Relaxed structures: Ga2AlB2N5

Shear strain was applied to Ga2AlB2N5 between [010] and [001]. The strain is the decrease of the right angle between them, in hundredths of a radian. Indices refer to the conventional cell of the ordered crystal (Imm2). Only the atoms relaxed in the strained cells.

Ga2AlB2N5 (Imm2), relaxed in r2SCAN (VASP):
{"group": "Imm2", "cell": {"a": 2.896, "b": 14.472, "c": 4.209}, "sites": [["Al", "2b", 0, 0.5, 0.9594], ["B", "4d", 0, 0.0937, 0.9499], ["Ga", "4d", 0, 0.3027, 0.957], ["N", "2a", 0, 0, 0.7445], ["N", "4d", 0, 0.1838, 0.7472], ["N", "4d", 0, 0.4037, 0.6629]]}

Ga2AlB2N5 (Imm2), relaxed in PBEsol (VASP):
{"group": "Imm2", "cell": {"a": 2.885, "b": 14.439, "c": 4.212}, "sites": [["Al", "2a", 0, 0, 0.04], ["B", "4d", 0, 0.4063, 0.049], ["Ga", "4d", 0, 0.1975, 0.0437], ["N", "2b", 0, 0.5, 0.2523], ["N", "4d", 0, 0.0967, 0.3389], ["N", "4d", 0, 0.3164, 0.2533]]}

Ga2AlB2N5 (Imm2), +1.8% shear strain between [010] and [001], relaxed in r2SCAN (VASP):
{"group": "Cm", "cell": {"a": 14.999, "b": 2.896, "c": 4.209, "beta": 105.26}, "sites": [["Al", "2a", 0.3158, 0.5, 0.7752], ["B", "2a", 0.2229, 0, 0.1729], ["B", "2a", 0.4103, 0, 0.3602], ["Ga", "2a", 0.0133, 0, 0.97], ["Ga", "2a", 0.1186, 0.5, 0.5761], ["N", "2a", 0.0007, 0.5, 0.2476], ["N", "2a", 0.1331, 0, 0.8804], ["N", "2a", 0.2203, 0.5, 0.383], ["N", "2a", 0.317, 0, 0.0614], ["N", "2a", 0.4129, 0.5, 0.5759]]}

Ga2AlB2N5 (Imm2), +1.8% shear strain between [010] and [001], relaxed in PBEsol (VASP):
{"group": "Cm", "cell": {"a": 14.969, "b": 2.885, "c": 4.212, "beta": 105.31}, "sites": [["Al", "2a", 0.3157, 0.5, 0.7759], ["B", "2a", 0.2229, 0, 0.174], ["B", "2a", 0.4102, 0, 0.3613], ["Ga", "2a", 0.0135, 0, 0.9694], ["Ga", "2a", 0.1184, 0.5, 0.5751], ["N", "2a", 0.0005, 0.5, 0.247], ["N", "2a", 0.1334, 0, 0.8802], ["N", "2a", 0.2199, 0.5, 0.3808], ["N", "2a", 0.317, 0, 0.0647], ["N", "2a", 0.4132, 0.5, 0.5745]]}

Ga2AlB2N5 (Imm2), +3.6% shear strain between [010] and [001], relaxed in r2SCAN (VASP):
{"group": "Cm", "cell": {"a": 14.928, "b": 2.896, "c": 4.209, "beta": 104.31}, "sites": [["Al", "2a", 0.3151, 0.5, 0.7748], ["B", "2a", 0.223, 0, 0.1732], ["B", "2a", 0.4104, 0, 0.3604], ["Ga", "2a", 0.0129, 0, 0.9692], ["Ga", "2a", 0.1181, 0.5, 0.5759], ["N", "2a", 0.0011, 0.5, 0.2476], ["N", "2a", 0.1335, 0, 0.8808], ["N", "2a", 0.2204, 0.5, 0.3829], ["N", "2a", 0.3175, 0, 0.0618], ["N", "2a", 0.413, 0.5, 0.5762]]}

Ga2AlB2N5 (Imm2), +3.6% shear strain between [010] and [001], relaxed in PBEsol (VASP):
{"group": "Cm", "cell": {"a": 14.897, "b": 2.885, "c": 4.212, "beta": 104.35}, "sites": [["Al", "2a", 0.315, 0.5, 0.7754], ["B", "2a", 0.223, 0, 0.1742], ["B", "2a", 0.4103, 0, 0.3614], ["Ga", "2a", 0.013, 0, 0.9685], ["Ga", "2a", 0.1179, 0.5, 0.5751], ["N", "2a", 0.001, 0.5, 0.2471], ["N", "2a", 0.1338, 0, 0.8807], ["N", "2a", 0.22, 0.5, 0.3806], ["N", "2a", 0.3176, 0, 0.0652], ["N", "2a", 0.4133, 0.5, 0.5747]]}

Ga2AlB2N5 (Imm2), +5.4% shear strain between [010] and [001], relaxed in r2SCAN (VASP):
{"group": "Cm", "cell": {"a": 14.857, "b": 2.896, "c": 4.21, "beta": 103.34}, "sites": [["Al", "2a", 0.3144, 0.5, 0.7745], ["B", "2a", 0.2232, 0, 0.1736], ["B", "2a", 0.4105, 0, 0.3607], ["Ga", "2a", 0.0124, 0, 0.9683], ["Ga", "2a", 0.1176, 0.5, 0.5758], ["N", "2a", 0.0015, 0.5, 0.2475], ["N", "2a", 0.134, 0, 0.8811], ["N", "2a", 0.2205, 0.5, 0.3827], ["N", "2a", 0.3179, 0, 0.0621], ["N", "2a", 0.4131, 0.5, 0.5763]]}

Ga2AlB2N5 (Imm2), +5.4% shear strain between [010] and [001], relaxed in PBEsol (VASP):
{"group": "Cm", "cell": {"a": 14.827, "b": 2.885, "c": 4.213, "beta": 103.39}, "sites": [["Al", "2a", 0.3142, 0.5, 0.7751], ["B", "2a", 0.2231, 0, 0.1745], ["B", "2a", 0.4103, 0, 0.3616], ["Ga", "2a", 0.0125, 0, 0.9677], ["Ga", "2a", 0.1174, 0.5, 0.575], ["N", "2a", 0.0014, 0.5, 0.247], ["N", "2a", 0.1343, 0, 0.881], ["N", "2a", 0.2201, 0.5, 0.3804], ["N", "2a", 0.3182, 0, 0.0656], ["N", "2a", 0.4133, 0.5, 0.5748]]}
